Relaxed structures: Ga2Se3

Hydrostatic pressure was applied to Ga2Se3. The atoms and the lattice relaxed at each pressure.

Ga2Se3 (R-3c), at 0.5 GPa, relaxed in PBEsol (VASP):
{"group": "R-3c", "cell": {"a": 6.471, "c": 17.481}, "sites": [["Ga", "12c", 0, 0, 0.1454], ["Se", "18e", 0, 0.2994, 0.75]]}

Ga2Se3 (R-3c), at 1 GPa, relaxed in PBEsol (VASP):
{"group": "R-3c", "cell": {"a": 6.458, "c": 17.436}, "sites": [["Ga", "12c", 0, 0, 0.1454], ["Se", "18e", 0, 0.2995, 0.75]]}

Ga2Se3 (R-3c), at 2 GPa, relaxed in PBEsol (VASP):
{"group": "R-3c", "cell": {"a": 6.434, "c": 17.352}, "sites": [["Ga", "12c", 0, 0, 0.1454], ["Se", "18e", 0, 0.2997, 0.25]]}
